Relaxed structures: Mn2Ta2O7

Films of Mn2Ta2O7 were cut with (010) or (110) faces. Each has the bulk's composition, and bare surfaces. Indices refer to the conventional cell of the ordered crystal (C2/m). The in-plane lattice was held at the bulk's, and all atoms relaxed.

The (010) surface of Mn2Ta2O7 (C2/m), 8.9 Å film, spin-polarized, not the ground state, relaxed in HSE06:
22
Lattice="5.3833 0.0244 0 -1.242 6.4558 0 0 0 20.8181" pbc="T T F"
O 4.095 1.514 6.539
O 0.047 4.966 6.539
Mn 0 0 6.68
O 2.071 3.24 7.823
Ta 3.044 1.616 8.033
Ta 1.098 4.864 8.033
O 1.481 0.488 8.21
O 2.66 5.992 8.21
O 4.021 1.868 9.564
O 0.12 4.612 9.564
Mn 0 0 9.901
Mn -0.621 3.228 10.917
O 0.741 1.385 11.254
O 3.4 5.096 11.254
O 3.281 2.764 12.609
O 0.86 3.716 12.609
Ta 1.719 1.637 12.785
Ta 2.423 4.844 12.785
O 2.692 0.012 12.995
Mn -0.621 3.228 14.138
O 0.668 1.738 14.279
O 3.474 4.742 14.279

The (010) surface of Mn2Ta2O7 (C2/m), 8.9 Å film, spin-polarized, not the ground state, relaxed in PBEsol:
22
Lattice="5.3548 0 0 -1.2648 6.465 0 0 0 20.8181" pbc="T T F"
O 4.11 1.473 6.592
O -0.02 4.992 6.592
Mn 0 0 6.752
O 2.045 3.232 7.822
Ta 3.018 1.609 8.07
Ta 1.072 4.856 8.07
O 1.458 0.474 8.283
O 2.632 5.991 8.283
O 3.985 1.88 9.611
O 0.105 4.585 9.611
Mn 0 0 9.899
Mn -0.632 3.232 10.919
O 0.737 1.352 11.207
O 3.353 5.113 11.207
O 3.264 2.758 12.535
O 0.826 3.707 12.535
Ta 1.704 1.624 12.748
Ta 2.386 4.841 12.748
O 2.677 0 12.996
Mn -0.632 3.232 14.066
O 0.612 1.76 14.226
O 3.478 4.705 14.226

The (010) surface of Mn2Ta2O7 (C2/m), 8.9 Å film, spin-polarized, not the ground state, relaxed in r2SCAN:
22
Lattice="5.368 0.0053 0 -1.2615 6.488 0 0 0 20.8181" pbc="T T F"
O 4.1 1.498 6.573
O 0.006 4.996 6.573
Mn 0 0 6.708
O 2.053 3.247 7.825
Ta 3.022 1.619 8.056
Ta 1.085 4.874 8.056
O 1.465 0.483 8.245
O 2.642 6.01 8.245
O 3.992 1.869 9.595
O 0.114 4.624 9.595
Mn 0 0 9.895
Mn -0.631 3.244 10.923
O 0.745 1.38 11.223
O 3.362 5.113 11.223
O 3.273 2.766 12.573
O 0.834 3.727 12.573
Ta 1.715 1.63 12.762
Ta 2.391 4.863 12.762
O 2.684 0.003 12.993
Mn -0.631 3.244 14.11
O 0.637 1.752 14.245
O 3.47 4.742 14.245

The (110) surface of Mn2Ta2O7 (C2/m), 10.5 Å film, spin-polarized, not the ground state, relaxed in HSE06:
22
Lattice="5.3833 0.0144 0 -0.621 5.5801 0 0 0 22.8143" pbc="T T F"
O 1.206 1.27 6.7
O 3.354 3.682 6.886
Mn 4.771 5.213 7.225
Ta 2.02 2.643 7.614
O 0.738 3.877 8.161
O 5.053 0.413 9.198
O 2.701 1.803 9.169
Mn 0.389 4.522 10.081
Ta 3.97 1.2 10.481
O 4.706 2.935 10.85
O 2.178 5.134 10.983
O 5.126 0.021 11.831
O 2.598 2.22 11.965
Ta 3.334 3.956 12.333
Mn 1.532 0.619 12.734
O 4.603 3.352 13.645
O 2.251 4.742 13.616
O 1.183 1.264 14.653
Ta -0.099 2.498 15.2
Mn 1.913 5.522 15.59
O 3.95 1.473 15.928
O 0.715 3.871 16.114

The (110) surface of Mn2Ta2O7 (C2/m), 10.5 Å film, spin-polarized, not the ground state, relaxed in PBEsol:
22
Lattice="5.3548 0 0 -0.6324 5.4902 0 0 0 22.8143" pbc="T T F"
O 1.168 1.204 6.722
O 3.342 3.658 6.914
Mn 4.718 5.12 7.249
Ta 2 2.591 7.625
O 0.7 3.811 8.178
O 5.083 0.384 9.221
O 2.695 1.754 9.167
Mn 0.401 4.457 10.065
Ta 3.961 1.172 10.498
O 4.672 2.936 10.851
O 2.167 4.989 10.932
O 5.085 0.062 11.882
O 2.58 2.116 11.963
Ta 3.291 3.88 12.316
Mn 1.496 0.594 12.749
O 4.557 3.297 13.647
O 2.169 4.667 13.593
O 1.197 1.241 14.636
Ta -0.103 2.46 15.189
Mn 1.901 5.422 15.566
O 3.91 1.393 15.9
O 0.729 3.848 16.092

The (110) surface of Mn2Ta2O7 (C2/m), 10.5 Å film, spin-polarized, not the ground state, relaxed in r2SCAN:
22
Lattice="5.368 0.0031 0 -0.6308 5.5301 0 0 0 22.8143" pbc="T T F"
O 1.176 1.221 6.696
O 3.338 3.637 6.9
Mn 4.722 5.146 7.217
Ta 1.991 2.595 7.622
O 0.704 3.833 8.158
O 5.055 0.403 9.191
O 2.657 1.755 9.183
Mn 0.392 4.498 10.062
Ta 3.963 1.182 10.483
O 4.682 2.931 10.834
O 2.166 5.048 10.97
O 5.107 0.045 11.844
O 2.591 2.161 11.981
Ta 3.31 3.911 12.332
Mn 1.513 0.592 12.752
O 4.616 3.337 13.631
O 2.218 4.69 13.623
O 1.201 1.256 14.656
Ta -0.086 2.494 15.193
Mn 1.921 5.477 15.597
O 3.935 1.455 15.914
O 0.728 3.868 16.118
